CoAgGa2 (Amm2)

CoAgGa2 was modelled from CoAgB2 (Amm2; itself made from NiB by substitution) by replacing B by Ga.

PBE: plane-wave DFT (VASP), gave the structure
r2SCAN: meta-GGA DFT (VASP), at the PBE geometry

Computing times, on virtual CPUs of a shared server
Method | k-points | One run
PBE (VASP) | 10×10×10 | 1.8 min on 2 CPUs
r2SCAN (VASP) | 10×10×10 | 7.7 min on 6 CPUs
One run is the wall time to compute the 4-atom cell from scratch, at fixed geometry with those k-points, plus any analysis of its bands, orbitals and charges, which differs between methods.

The cell's proportions changed by 64% as it relaxed. A machine-learned potential finds that this structure, once disturbed, distorts and gains at least 115 meV per atom. The density of states is a broadened average over interpolated bands, and can be 20% or more from the value at the Fermi level itself. The properties listed below are for a state with no moment on Co. The Fermi velocity is from interpolated bands, which at times puts it 10 to 20% too low.

The crystal is orthorhombic (Amm2). Its primitive cell in POSCAR format:
CoAgGa2
1.0
3.9649 0 0
0 1.3557 6.3597
0 -1.3557 6.3597
Ga Co Ag
2 1 1
Direct
0.5 0.6206 0.6206
0 0.4439 0.4439
0 0.103 0.103
0.5 0.8325 0.8325

Method | Formation energy (eV/atom) | Volume per atom (Å³) | Density of states at E_F (states/eV per atom) | Mean Fermi velocity (10⁵ m/s)
PBE | 0.031 | 17.09 | 0.49 | 5.4
r2SCAN | n/a | n/a | 0.43 | 6.0

It has no band gap in PBE, and the states at the Fermi level are mainly Co d. The machine-learned potential MACE-MPA-0 has no result, as it relaxes the parent to another structure.

In PBE it is unstable against its elements.